Relaxed structures: CaNiGa2

Films of CaNiGa2 with (110) faces were cut to different thicknesses. Each has the bulk's composition, and bare surfaces. The in-plane lattice was held at the bulk's, and all atoms relaxed.

The (110) surface of CaNiGa2 (Cmcm), 3.7 Å film, relaxed in r2SCAN:
8
Lattice="6.9352 0 0 0 5.5466 0 0 0 15.5163" pbc="T T F"
Ca 1.734 1.953 6.471
Ga 3.942 4.9 6.633
Ga 6.461 4.9 6.633
Ni 1.734 4.791 7.171
Ni 5.201 3.735 8.345
Ga 0.474 3.626 8.884
Ga 2.993 3.626 8.884
Ca 5.201 1.027 9.045

The (110) surface of CaNiGa2 (Cmcm), 3.7 Å film, relaxed in PBEsol:
8
Lattice="6.8983 0 0 0 5.4517 0 0 0 15.5163" pbc="T T F"
Ca 1.725 1.948 6.478
Ga 3.902 4.884 6.598
Ga 6.445 4.884 6.598
Ni 1.725 4.716 7.265
Ni 5.174 3.664 8.251
Ga 0.453 3.496 8.919
Ga 2.996 3.496 8.919
Ca 5.174 0.98 9.038

The (110) surface of CaNiGa2 (Cmcm), 7.4 Å film, relaxed in r2SCAN:
16
Lattice="6.9352 0 0 0 5.5466 0 0 0 19.2338" pbc="T T F"
Ga 3.92 4.557 6.846
Ga 6.483 4.557 6.846
Ca 5.201 1.87 7.346
Ni 1.734 3.926 7.363
Ca 1.734 1.114 7.654
Ni 5.201 4.963 8.975
Ga 0.252 3.493 9.2
Ga 3.216 3.493 9.2
Ga 3.72 0.976 10.034
Ga 6.683 0.976 10.034
Ni 1.734 5.053 10.259
Ca 5.201 3.355 11.58
Ni 5.201 0.543 11.871
Ca 1.734 2.599 11.888
Ga 0.452 5.459 12.388
Ga 3.015 5.459 12.388

The (110) surface of CaNiGa2 (Cmcm), 7.4 Å film, relaxed in PBEsol:
16
Lattice="6.8983 0 0 0 5.4517 0 0 0 19.2338" pbc="T T F"
Ga 3.891 4.525 6.86
Ga 6.456 4.525 6.86
Ca 5.174 1.861 7.356
Ni 1.725 3.9 7.419
Ca 1.725 1.154 7.611
Ni 5.174 4.87 8.998
Ga 0.226 3.433 9.229
Ga 3.223 3.433 9.229
Ga 3.675 0.959 10.005
Ga 6.672 0.959 10.005
Ni 1.725 4.974 10.236
Ca 5.174 3.238 11.623
Ni 5.174 0.492 11.815
Ca 1.725 2.531 11.878
Ga 0.442 5.319 12.373
Ga 3.007 5.319 12.373

The (110) surface of CaNiGa2 (Cmcm), 11.2 Å film, relaxed in r2SCAN:
24
Lattice="6.9352 0 0 0 5.5466 0 0 0 22.9513" pbc="T T F"
Ga 3.893 4.576 6.579
Ga 6.51 4.576 6.579
Ni 1.734 3.829 7.035
Ca 5.201 1.988 7.497
Ca 1.734 1.019 7.873
Ni 5.201 4.981 8.6
Ga 0.395 3.766 9.054
Ga 3.073 3.766 9.054
Ga 3.841 0.689 10.218
Ga 6.562 0.689 10.218
Ni 1.734 5.078 10.649
Ca 5.201 3.533 11.247
Ca 1.734 2.425 11.704
Ni 5.201 0.88 12.302
Ga 0.373 5.269 12.734
Ga 3.094 5.269 12.734
Ga 3.862 2.192 13.897
Ga 6.54 2.192 13.897
Ni 1.734 0.977 14.351
Ca 5.201 4.94 15.079
Ca 1.734 3.971 15.455
Ni 5.201 2.129 15.916
Ga 0.425 1.382 16.372
Ga 3.042 1.382 16.372

The (110) surface of CaNiGa2 (Cmcm), 11.2 Å film, relaxed in PBEsol:
24
Lattice="6.8983 0 0 0 5.4517 0 0 0 22.9513" pbc="T T F"
Ga 3.863 4.472 6.602
Ga 6.484 4.472 6.602
Ni 1.725 3.7 7.076
Ca 5.174 1.91 7.5
Ca 1.725 0.942 7.884
Ni 5.174 4.853 8.629
Ga 0.385 3.623 9.091
Ga 3.064 3.623 9.091
Ga 3.812 0.708 10.208
Ga 6.536 0.708 10.208
Ni 1.725 4.976 10.653
Ca 5.174 3.491 11.241
Ca 1.725 2.365 11.711
Ni 5.174 0.881 12.299
Ga 0.363 5.148 12.744
Ga 3.086 5.148 12.744
Ga 3.834 2.233 13.86
Ga 6.513 2.233 13.86
Ni 1.725 1.003 14.322
Ca 5.174 4.914 15.067
Ca 1.725 3.947 15.451
Ni 5.174 2.157 15.876
Ga 0.414 1.385 16.35
Ga 3.035 1.385 16.35
